Relaxed structures: Li4Ti2SiGeO10

Biaxial strain was applied to Li4Ti2SiGeO10 in the (001) plane. Positive strain is tensile. The atoms and the rest of the lattice relaxed, so that the only stress is the imposed one.

Li4Ti2SiGeO10 (P-4m2), +1.2% biaxial strain in the (001) plane, relaxed in PBEsol (VASP):
{"group": "P-4m2", "cell": {"a": 6.596, "c": 4.327}, "sites": [["Ge", "1a", 0, 0, 0], ["Li", "4i", 0.2557, 0.2557, 0.5], ["O", "2g", 0, 0.5, 0.7124], ["O", "4j", 0, 0.2158, 0.2376], ["O", "4k", 0.2948, 0.5, 0.2169], ["Si", "1b", 0.5, 0.5, 0], ["Ti", "2g", 0, 0.5, 0.1078]]}

Li4Ti2SiGeO10 (P-4m2), +2.4% biaxial strain in the (001) plane, relaxed in PBEsol (VASP):
{"group": "P-4m2", "cell": {"a": 6.674, "c": 4.239}, "sites": [["Ge", "1a", 0, 0, 0], ["Li", "4i", 0.2559, 0.2559, 0.5], ["O", "2g", 0, 0.5, 0.7089], ["O", "4j", 0, 0.2164, 0.2371], ["O", "4k", 0.2944, 0.5, 0.2167], ["Si", "1b", 0.5, 0.5, 0], ["Ti", "2g", 0, 0.5, 0.1128]]}

Li4Ti2SiGeO10 (P-4m2), +3.6% biaxial strain in the (001) plane, relaxed in PBEsol (VASP):
{"group": "P-4m2", "cell": {"a": 6.752, "c": 4.151}, "sites": [["Ge", "1a", 0, 0, 0], ["Li", "4i", 0.2561, 0.2561, 0.5], ["O", "2g", 0, 0.5, 0.7051], ["O", "4j", 0, 0.217, 0.2366], ["O", "4k", 0.294, 0.5, 0.2164], ["Si", "1b", 0.5, 0.5, 0], ["Ti", "2g", 0, 0.5, 0.1182]]}

Li4Ti2SiGeO10 (P-4m2), +3.6% biaxial strain in the (001) plane, other dimensions held, relaxed in PBEsol (VASP):
{"group": "P-4m2", "cell": {"a": 6.752, "c": 4.409}, "sites": [["Ge", "1a", 0, 0, 0], ["Li", "4i", 0.2564, 0.2564, 0.5], ["O", "2g", 0, 0.5, 0.7181], ["O", "4j", 0, 0.2168, 0.228], ["O", "4k", 0.2948, 0.5, 0.2094], ["Si", "1b", 0.5, 0.5, 0], ["Ti", "2g", 0, 0.5, 0.105]]}
